Relaxed structures: FeCo2Ni2

Biaxial strain was applied to FeCo2Ni2 in the (0001) plane. Positive strain is tensile. The atoms and the rest of the lattice relaxed, so that the only stress is the imposed one.

FeCo2Ni2 (R3m), spin-polarized, relaxed in PBEsol:
{"group": "R3m", "cell": {"a": 2.45, "c": 30.385}, "sites": [["Co", "3a", 0, 0, 0.2003], ["Co", "3a", 0, 0, 0.9991], ["Fe", "3a", 0, 0, 0.4003], ["Ni", "3a", 0, 0, 0.5997], ["Ni", "3a", 0, 0, 0.8007]]}

FeCo2Ni2 (R3m), -1.5% biaxial strain in the (0001) plane, spin-polarized, relaxed in PBEsol:
{"group": "R3m", "cell": {"a": 2.413, "c": 30.601}, "sites": [["Co", "3a", 0, 0, 0.0008], ["Co", "3a", 0, 0, 0.7998], ["Fe", "3a", 0, 0, 0.5998], ["Ni", "3a", 0, 0, 0.1993], ["Ni", "3a", 0, 0, 0.4003]]}

FeCo2Ni2 (R3m), -1.5% biaxial strain in the (0001) plane, spin-polarized, relaxed in HSE06 (doubtful):
{"group": "R3m", "cell": {"a": 2.516, "c": 31.569}, "sites": [["Co", "3a", 0, 0, 0.2003], ["Co", "3a", 0, 0, 0.9993], ["Fe", "3a", 0, 0, 0.3999], ["Ni", "3a", 0, 0, 0.5998], ["Ni", "3a", 0, 0, 0.8007]]}

FeCo2Ni2 (R3m), -0.75% biaxial strain in the (0001) plane, spin-polarized, relaxed in PBEsol:
{"group": "R3m", "cell": {"a": 2.432, "c": 30.49}, "sites": [["Co", "3a", 0, 0, 0.2003], ["Co", "3a", 0, 0, 0.9992], ["Fe", "3a", 0, 0, 0.4002], ["Ni", "3a", 0, 0, 0.5997], ["Ni", "3a", 0, 0, 0.8007]]}

FeCo2Ni2 (R3m), -0.75% biaxial strain in the (0001) plane, spin-polarized, relaxed in HSE06 (doubtful):
{"group": "R3m", "cell": {"a": 2.535, "c": 31.483}, "sites": [["Co", "3a", 0, 0, 0.2003], ["Co", "3a", 0, 0, 0.9994], ["Fe", "3a", 0, 0, 0.3999], ["Ni", "3a", 0, 0, 0.5998], ["Ni", "3a", 0, 0, 0.8007]]}

FeCo2Ni2 (R3m), +0.75% biaxial strain in the (0001) plane, spin-polarized, relaxed in PBEsol:
{"group": "R3m", "cell": {"a": 2.468, "c": 30.269}, "sites": [["Co", "3a", 0, 0, 0.2003], ["Co", "3a", 0, 0, 0.9991], ["Fe", "3a", 0, 0, 0.4003], ["Ni", "3a", 0, 0, 0.5997], ["Ni", "3a", 0, 0, 0.8006]]}

FeCo2Ni2 (R3m), +1.5% biaxial strain in the (0001) plane, spin-polarized, relaxed in PBEsol:
{"group": "R3m", "cell": {"a": 2.487, "c": 30.134}, "sites": [["Co", "3a", 0, 0, 0.0008], ["Co", "3a", 0, 0, 0.7997], ["Fe", "3a", 0, 0, 0.5997], ["Ni", "3a", 0, 0, 0.1994], ["Ni", "3a", 0, 0, 0.4003]]}

FeCo2Ni2 (R3m), +1.5% biaxial strain in the (0001) plane, other dimensions held, spin-polarized, relaxed in PBEsol:
{"group": "R3m", "cell": {"a": 2.487, "c": 30.385}, "sites": [["Co", "3a", 0, 0, 0.0009], ["Co", "3a", 0, 0, 0.7997], ["Fe", "3a", 0, 0, 0.5997], ["Ni", "3a", 0, 0, 0.1994], ["Ni", "3a", 0, 0, 0.4003]]}
